Relaxed structures: BiBr3

The amount of Te in BiBr3 was varied, by putting it in place of one Br atom in cells of 24, 16 and 8 atoms. In each cell the atoms and the lattice relaxed.

BiBr3 (P-31m), relaxed in revPBE+D3(BJ) (Quantum ESPRESSO):
{"group": "P-31m", "cell": {"a": 7.08, "c": 6.319}, "sites": [["Bi", "2c", "1/3", "2/3", 0], ["Br", "6k", 0, 0.3313, 0.7386]]}

BiBr3 (P-31m), relaxed in LDA (SIESTA):
{"group": "P-31m", "cell": {"a": 6.986, "c": 6.06}, "sites": [["Bi", "2c", "1/3", "2/3", 0], ["Br", "6k", 0, 0.3275, 0.7282]]}

Te substituting for Br in BiBr3 (P-31m), 5.56% Te, spin-polarized, relaxed in PBE+D3(BJ) (VASP):
24
Lattice="7.2712 0 6.4402 -3.4915 6.2074 6.2808 -3.4915 -6.2074 6.2808" pbc="T T T"
Te 2.411 0 4.491
Br -1.034 -2.134 4.67
Br -1.034 2.134 4.67
Bi 0.084 -4.104 6.361
Bi 0.084 4.104 6.361
Br 1.271 -1.997 7.946
Br -2.276 0 7.896
Br 1.271 1.997 7.946
Br -2.312 -4.063 7.966
Br 4.897 0 7.98
Br -2.312 4.063 7.966
Br 2.578 -4.078 11.014
Br -4.545 0 11.028
Br 2.634 0 11.034
Br 2.578 4.078 11.014
Br -0.99 -2.002 11.077
Br -0.99 2.002 11.077
Bi 0.198 -4.162 12.614
Bi 0.198 4.162 12.614
Bi 3.738 -2.043 12.741
Bi 3.738 2.043 12.741
Br 1.477 -2.005 14.369
Br 1.477 2.005 14.369
Br -2.415 0 14.519

Te substituting for Br in BiBr3 (P-31m), 5.56% Te, spin-polarized, relaxed in LDA (SIESTA):
24
Lattice="7.0765 0 6.0839 -3.4472 6.1084 5.9889 -3.4472 -6.1084 5.9889" pbc="T T T"
Te 2.217 0 4.264
Br -1.04 -2.04 4.353
Br -1.04 2.04 4.353
Bi 0.054 -4.043 6.025
Bi 0.054 4.043 6.025
Br -2.312 -4.026 7.641
Br 1.185 -1.94 7.632
Br -2.182 0 7.585
Br 1.185 1.94 7.632
Br -2.312 4.026 7.641
Br 4.849 0 7.655
Br 2.487 -4.055 10.388
Br -4.553 0 10.405
Br 2.429 0 10.376
Br 2.487 4.055 10.388
Br -0.993 -1.938 10.465
Br -0.993 1.938 10.465
Bi 0.142 -4.093 12.022
Bi 0.142 4.093 12.022
Bi 3.592 -1.994 12.073
Bi 3.592 1.994 12.073
Br 1.344 -1.91 13.725
Br 1.344 1.91 13.725
Br -2.416 0 13.888

Te substituting for Br in BiBr3 (P-31m), 8.33% Te, spin-polarized, relaxed in PBE+D3(BJ) (VASP):
16
Lattice="7.161 0 0.0992 -3.5805 6.2233 -0.0496 0.1789 0 12.6077" pbc="T T T"
Br 1.124 2.113 1.657
Br 4.705 4.111 1.707
Br 4.552 0 1.844
Te 2.382 0 4.56
Br -0.991 2.07 4.641
Br 2.59 4.154 4.69
Bi 0.149 4.174 6.304
Bi 3.729 2.049 6.354
Br -2.173 4.266 7.916
Br 4.969 0 7.98
Br 1.408 1.957 7.965
Br 2.562 0 11.003
Br 2.531 4.13 11.02
Br 6.111 2.094 11.07
Bi 0.093 4.146 12.602
Bi 3.674 2.077 12.652

Te substituting for Br in BiBr3 (P-31m), 8.33% Te, spin-polarized, relaxed in LDA (SIESTA):
16
Lattice="7.0102 0 0.0789 -3.5051 6.1309 -0.0395 0.1476 0 12.0111" pbc="T T T"
Br 1.105 2.064 1.631
Br 4.61 4.067 1.671
Br 4.478 0 1.84
Te 2.226 0 4.311
Br -0.973 2.006 4.367
Br 2.532 4.124 4.406
Bi 0.125 4.117 6.021
Bi 3.63 2.014 6.061
Br -2.195 4.238 7.63
Br 4.906 0 7.676
Br 1.31 1.893 7.669
Br 2.431 0 10.384
Br -1 2.014 10.36
Br 2.505 4.117 10.4
Bi 3.592 2.038 12.014
Bi 0.087 4.093 11.975

Te substituting for Br in BiBr3 (P-31m), 16.7% Te, spin-polarized, relaxed in PBE+D3(BJ) (VASP):
8
Lattice="0.2256 0 6.1689 7.2866 0 0.25 -3.6433 6.2544 -0.125" pbc="T T T"
Br -2.387 4.303 1.522
Br 1.257 1.951 1.647
Br 4.748 0 1.941
Te 2.597 0 4.465
Br -0.912 2.093 4.539
Br 2.731 4.162 4.664
Bi 0.19 4.185 6.158
Bi 3.834 2.07 6.283

Te substituting for Br in BiBr3 (P-31m), 16.7% Te, spin-polarized, relaxed in revPBE+D3(BJ) (Quantum ESPRESSO):
8
Lattice="0.1992 0 6.1258 7.2077 0 0.2199 -3.6039 6.2145 -0.11" pbc="T T T"
Br -2.377 4.287 1.532
Br 1.227 1.927 1.642
Br 4.738 0 1.918
Te 2.493 0 4.425
Br -0.917 2.055 4.495
Br 2.687 4.159 4.605
Bi 0.176 4.163 6.117
Bi 3.78 2.051 6.227

Te substituting for Br in BiBr3 (P-31m), 16.7% Te, spin-polarized, relaxed in LDA (SIESTA):
8
Lattice="0.1687 0 5.9436 7.097 0 0.1806 -3.5485 6.181 -0.0903" pbc="T T T"
Br -2.342 4.26 1.541
Br 1.207 1.921 1.632
Br 4.653 0 1.909
Te 2.363 0 4.268
Br -0.907 2.04 4.307
Br 2.641 4.141 4.397
Bi 0.163 4.15 5.922
Bi 3.711 2.031 6.012
